Relaxed structures: BaCrO4

Films of BaCrO4 were cut with (001) or (100) faces. Each has the bulk's composition, and bare surfaces. Indices refer to the conventional cell of the ordered crystal (Cmcm). The in-plane lattice was held at the bulk's, and all atoms relaxed.

BaCrO4 (Cmcm), relaxed in PBEsol (VASP):
{"group": "Cmcm", "cell": {"a": 7.744, "b": 6.833, "c": 7.934}, "sites": [["Ba", "4c", 0, 0.1497, 0.25], ["Cr", "4c", 0, 0.3476, 0.75], ["O", "8f", 0, 0.2026, 0.5841], ["O", "8g", 0.1703, 0.4918, 0.75]]}

BaCrO4 (Cmcm), relaxed in r2SCAN (VASP):
{"group": "Cmcm", "cell": {"a": 7.797, "b": 6.922, "c": 7.99}, "sites": [["Ba", "4c", 0, 0.1497, 0.25], ["Cr", "4c", 0, 0.3487, 0.75], ["O", "8f", 0, 0.2048, 0.5843], ["O", "8g", 0.1702, 0.4918, 0.75]]}

The (001) surface of BaCrO4 (Cmcm), 11.9 Å film, relaxed in HSE06 (VASP):
18
Lattice="5.2267 0.003 0 -0.6481 5.1863 0 0 0 23.5667" pbc="T T F"
O 3.688 4.18 6.521
O 3.353 1.811 7.733
O 1.379 3.553 7.733
Ba 0.685 0.776 7.838
Cr 3.014 3.416 7.766
O 3.64 4.125 9.109
O 0.903 1.023 10.475
O 3.171 1.617 11.783
Cr 1.55 1.757 11.783
O 1.209 3.348 11.783
Ba 3.846 4.359 11.783
O 0.903 1.023 13.092
O 3.64 4.125 14.458
Ba 0.685 0.776 15.729
O 3.353 1.811 15.833
Cr 3.014 3.416 15.801
O 1.379 3.553 15.833
O 3.688 4.18 17.046

The (001) surface of BaCrO4 (Cmcm), 11.9 Å film, relaxed in PBEsol (VASP):
18
Lattice="5.1641 0.0001 0 -0.6432 5.1238 0 0 0 23.5667" pbc="T T F"
O 3.645 4.132 6.534
O 3.3 1.738 7.761
Cr 2.964 3.36 7.793
O 1.313 3.491 7.761
Ba 0.668 0.757 7.858
O 3.602 4.082 9.142
O 0.897 1.017 10.465
O 3.191 1.625 11.783
Cr 1.552 1.759 11.783
O 1.215 3.368 11.783
Ba 3.82 4.329 11.783
O 0.897 1.017 13.102
O 3.602 4.082 14.425
Ba 0.668 0.757 15.709
O 3.3 1.738 15.805
Cr 2.964 3.36 15.774
O 1.313 3.491 15.805
O 3.645 4.132 17.033

The (001) surface of BaCrO4 (Cmcm), 11.9 Å film, relaxed in r2SCAN (VASP):
18
Lattice="5.2132 0.0162 0 -0.6333 5.1746 0 0 0 23.5667" pbc="T T F"
O 3.678 4.168 6.499
O 3.337 1.768 7.746
O 1.339 3.531 7.746
Ba 0.679 0.769 7.824
Cr 2.999 3.4 7.773
O 3.644 4.13 9.124
O 0.921 1.044 10.457
O 3.227 1.654 11.783
Cr 1.579 1.79 11.783
O 1.239 3.408 11.783
Ba 3.872 4.389 11.783
O 0.921 1.044 13.11
O 3.644 4.13 14.443
Ba 0.679 0.769 15.743
O 3.337 1.768 15.821
Cr 2.999 3.4 15.793
O 1.339 3.531 15.821
O 3.678 4.168 17.068

The (100) surface of BaCrO4 (Cmcm), 7.7 Å film, relaxed in HSE06 (VASP):
24
Lattice="7.9911 0 0 0 6.9205 0 0 0 19.5101" pbc="T T F"
O 5.993 0.04 6.522
O 1.998 6.88 6.522
Cr 5.993 1.112 7.714
O 4.685 2.102 7.654
O 7.302 2.102 7.654
O 0.689 4.818 7.654
O 3.306 4.818 7.654
Cr 1.998 5.808 7.714
Ba 1.998 2.333 7.888
Ba 5.993 4.587 7.888
O 5.993 0.225 9.102
O 1.998 6.695 9.102
O 1.998 3.235 10.409
O 5.993 3.686 10.409
Ba 5.993 1.127 11.622
Ba 1.998 5.794 11.622
Cr 1.998 2.348 11.796
Cr 5.993 4.572 11.796
O 0.689 1.358 11.856
O 3.306 1.358 11.856
O 4.685 5.562 11.856
O 7.302 5.562 11.856
O 1.998 3.42 12.988
O 5.993 3.5 12.988

The (100) surface of BaCrO4 (Cmcm), 7.7 Å film, relaxed in PBEsol (VASP):
24
Lattice="7.9342 0 0 0 6.8332 0 0 0 19.5101" pbc="T T F"
O 1.984 0.008 6.522
O 5.951 6.825 6.522
Cr 5.951 1.071 7.731
O 4.633 2.075 7.673
O 7.268 2.075 7.673
O 0.666 4.758 7.673
O 3.301 4.758 7.673
Cr 1.984 5.762 7.731
Ba 1.984 2.331 7.905
Ba 5.951 4.502 7.905
O 5.951 0.161 9.122
O 1.984 6.672 9.122
O 1.984 3.256 10.388
O 5.951 3.577 10.388
Ba 5.951 1.085 11.605
Ba 1.984 5.748 11.605
O 0.666 1.341 11.837
O 3.301 1.341 11.837
Cr 1.984 2.346 11.779
Cr 5.951 4.488 11.779
O 4.633 5.492 11.837
O 7.268 5.492 11.837
O 1.984 3.425 12.988
O 5.951 3.409 12.988

The (100) surface of BaCrO4 (Cmcm), 7.7 Å film, relaxed in r2SCAN (VASP):
24
Lattice="7.9899 0 0 0 6.9224 0 0 0 19.5101" pbc="T T F"
O 5.992 0.01 6.499
O 1.997 6.912 6.499
Cr 5.992 1.087 7.723
O 4.668 2.097 7.67
O 7.317 2.097 7.67
O 0.673 4.825 7.67
O 3.322 4.825 7.67
Cr 1.997 5.835 7.723
Ba 1.997 2.356 7.885
Ba 5.992 4.566 7.885
O 5.992 0.166 9.117
O 1.997 6.756 9.117
O 1.997 3.295 10.393
O 5.992 3.628 10.393
Ba 5.992 1.105 11.625
Ba 1.997 5.818 11.625
O 0.673 1.364 11.84
O 3.322 1.364 11.84
Cr 1.997 2.374 11.787
Cr 5.992 4.548 11.787
O 4.668 5.558 11.84
O 7.317 5.558 11.84
O 1.997 3.451 13.011
O 5.992 3.472 13.011
